Crystal record: LaBiSe2Cl2 (P4mm)

LaBiSe2Cl2 was derived from PrBiTe2Cl2 (P4mm; itself made from PrTeCl by substitution) by replacing Te by Se, then replacing Pr by La.

How was it computed?
PBE+D3(BJ): plane-wave DFT (VASP), gave the structure
LDA (VWN): all-electron DFT (FLEUR), at the PBE+D3(BJ) geometry

Computing times, on virtual CPUs of a shared server
Method | k-points | One run
PBE+D3(BJ) (VASP) | 8×8×5 | not given
LDA (VWN) (FLEUR) | 8×8×5 | 8.4 min on 2 CPUs
One run is the wall time to compute the 6-atom cell from scratch, at fixed geometry with those k-points, plus any analysis of its bands, orbitals and charges, which differs between methods.

A machine-learned potential finds that this structure, once disturbed, distorts and gains at least 24 meV per atom. In a related crystal, the band gap still moved on a denser k-mesh. Spin-orbit coupling is left out of the properties listed below, though the crystal holds Bi. In PBE+D3(BJ), the valence edge lies off the points of symmetry and was only roughly located, which at times puts the hole mass 10% or more off.

Where are the atoms?
Tetragonal, P4mm (No. 99), with a = 4.348 Å, c = 7.886 Å
Cl 2c (0, 1/2, 0.015)
Se 1a (0, 0, 0.368), 1b (1/2, 1/2, 0.641)
La 1b (1/2, 1/2, 0.245)
Bi 1a (0, 0, 0.716)

Bi has 5 Se at 2.74 to 3.13 Å.

What does the calculation predict?
Property | Method and value
Band gap (eV) | PBE+D3(BJ) gives 0.87, LDA (VWN) gives 0.77
Formation energy (eV/atom) | PBE+D3(BJ) gives −1.482
Volume per atom (Å³) | PBE+D3(BJ) gives 24.85
Harmonic-mean electron mass (m_e) | PBE+D3(BJ) gives 0.203
Harmonic-mean hole mass (m_e) | PBE+D3(BJ) gives 1.14

In PBE+D3(BJ) the gap is indirect; the valence edge is mainly Se p.